Cubic Lu3PbS4 from first principles

This crystal was built from ScS (Fm-3m) by replacing 75% of the Sc by Lu in an ordered pattern, then replacing Sc by Pb.

The DFT code relaxed the cell in PBE, with the DFT code's soft PAW datasets, plane waves to 420 eV, Gaussian smearing of 0.1 eV. A copy was also relaxed with the machine-learned potential SevenNet-0 and r2SCAN.

Computing times, on virtual CPUs of a shared Intel Xeon (Granite Rapids) server
Method | k-points | One run
PBE | 7×7×7 | 38 s on 1 CPU
r2SCAN | 7×7×7 | 31 s on 1 CPU
SevenNet-0 | n/a | under 1 s on 1 CPU
One run is the wall time to compute the 8-atom cell from scratch, at fixed geometry with those k-points, plus any analysis of its bands, orbitals and charges, which differs between methods.

The density of states is a broadened average over interpolated bands, and can be 20% or more from the value at the Fermi level itself. The formation energy's elemental references include the S8 molecule.

The crystal is cubic (Pm-3m). Its primitive cell in JSON:
{"lattice_angstrom": [[5.555, 0.0, 0.0], [0.0, 5.555, 0.0], [0.0, 0.0, 5.555]], "species": ["S", "S", "S", "S", "Lu", "Lu", "Lu", "Pb"], "fractional": [[0.0, 0.0, 0.0], [0.5, 0.5, 0.0], [0.5, 0.0, 0.5], [0.0, 0.5, 0.5], [0.5, 0.5, 0.5], [0.0, 0.0, 0.5], [0.0, 0.5, 0.0], [0.5, 0.0, 0.0]]}

At 0 K, PBE finds no imaginary vibration at the zone centre, though SevenNet-0 finds a vibration that is very soft or unstable.

Property | Method and value
Formation energy (eV/atom) | PBE gives −1.350, SevenNet-0 gives −1.415, r2SCAN gives −1.586
Volume per atom (Å³) | PBE gives 21.43, SevenNet-0 gives 21.53, r2SCAN gives 21.11
Bulk modulus (GPa) | PBE gives 82, SevenNet-0 gives 71, r2SCAN gives 90
Density of states at E_F (states/eV per atom) | PBE gives 0.44, r2SCAN gives 0.41
Shear modulus (GPa) | PBE gives 37, SevenNet-0 gives 16, r2SCAN gives 42

It has no band gap in PBE.